Relaxed structures: TaNb2WS8

One point defect at a time was put into TaNb2WS8: S vacancy (site 1 of 4); W-on-Nb antisite. The perfect cell has 24 atoms. Its lattice was held, and the atoms relaxed.

A neutral S vacancy (site 1 of 4) in TaNb2WS8 (Imm2), 24-atom cell, relaxed in r2SCAN+D3(BJ):
23
Lattice="6.5813 0 0 -3.2907 0 -5.7013 -1.6453 12.2422 -2.8506" pbc="T T T"
Nb -1.638 6.127 -6.653
Nb 1.651 6.134 -6.594
S -1.679 10.695 -6.629
S 1.665 10.696 -6.63
Ta -1.652 0.041 -4.765
S 1.651 4.52 -4.753
S -1.639 4.577 -4.74
S -1.639 7.672 -4.74
S 1.653 7.738 -4.748
Ta 1.638 0.024 -4.611
S 0.012 1.61 -3.764
S 3.265 1.609 -3.764
Nb 0.059 6.126 -3.831
Nb 3.246 6.125 -3.829
S -0.009 10.718 -3.82
W 0.096 0.034 -1.969
W 3.18 0.034 -1.969
S -0.006 4.58 -1.904
S 3.31 4.578 -1.904
S -0.002 7.676 -1.908
S 3.306 7.676 -1.909
S 4.929 1.132 -0.963
S 1.638 1.592 -0.998

A neutral S vacancy (site 1 of 4) in TaNb2WS8 (Imm2), 24-atom cell, relaxed in rVV10:
23
Lattice="6.6645 0 0 -3.3322 0 -5.7748 -1.6661 12.3213 -2.8874" pbc="T T T"
Nb -1.649 6.17 -6.76
Nb 1.656 6.179 -6.717
S -1.697 10.745 -6.717
S 1.689 10.746 -6.718
Ta -1.669 0.034 -4.824
S -1.666 4.603 -4.808
S 1.672 4.565 -4.819
S -1.666 7.732 -4.807
S 1.673 7.778 -4.814
Ta 1.662 0.018 -4.68
Nb 0.04 6.168 -3.855
S -0.004 10.766 -3.87
S 0.013 1.624 -3.816
S 3.313 1.624 -3.816
Nb 3.299 6.169 -3.84
W 0.094 0.026 -1.992
W 3.231 0.026 -1.992
S -0.007 4.591 -1.92
S 3.345 4.575 -1.923
S -0.003 7.749 -1.924
S 3.342 7.766 -1.928
S 4.995 1.176 -0.975
S 1.663 1.606 -1.004

A neutral W-on-Nb antisite in TaNb2WS8 (Imm2), 24-atom cell, relaxed in r2SCAN+D3(BJ):
24
Lattice="6.5813 0 0 -3.2907 0 -5.7013 -1.6453 12.2422 -2.8506" pbc="T T T"
Nb -1.703 6.121 -6.687
Nb 1.703 6.121 -6.687
S -1.644 10.696 -6.626
S 1.645 10.691 -6.627
Ta -1.65 -0.001 -4.721
Ta 1.65 0 -4.722
S -1.667 4.592 -4.741
S 1.667 4.592 -4.741
S -1.667 7.652 -4.74
S 1.667 7.652 -4.74
S 0 1.546 -3.778
S 3.291 1.552 -3.776
W 3.291 6.121 -3.803
S 0.002 10.725 -3.827
S 3.289 10.724 -3.826
Nb 0 6.121 -3.736
W 0 0 -1.914
W 3.291 0 -1.92
S 0 4.506 -1.902
S 3.291 4.59 -1.927
S 0 7.734 -1.903
S 3.291 7.651 -1.928
S 1.648 1.517 -0.974
S 4.934 1.518 -0.974

A neutral W-on-Nb antisite in TaNb2WS8 (Imm2), 24-atom cell, relaxed in rVV10:
24
Lattice="6.6645 0 0 -3.3322 0 -5.7748 -1.6661 12.3213 -2.8874" pbc="T T T"
Ta -3.333 12.319 -7.675
Ta 0.001 12.319 -7.675
Nb -1.717 6.163 -6.768
Nb 1.717 6.163 -6.768
S -1.665 10.748 -6.713
S 1.665 10.747 -6.713
S -1.687 4.608 -4.802
S 1.687 4.607 -4.803
S -1.687 7.719 -4.801
S 1.687 7.719 -4.801
W -1.666 12.32 -4.825
W 1.666 12.32 -4.827
W 3.332 6.163 -3.852
S 0 10.775 -3.876
S 3.332 10.774 -3.875
S 0 1.569 -3.827
S 3.332 1.571 -3.826
Nb 0 6.162 -3.793
S 3.332 4.606 -1.951
S 3.332 7.717 -1.952
S 0 4.533 -1.926
S 0 7.79 -1.927
S 1.667 1.543 -0.986
S 4.997 1.543 -0.986
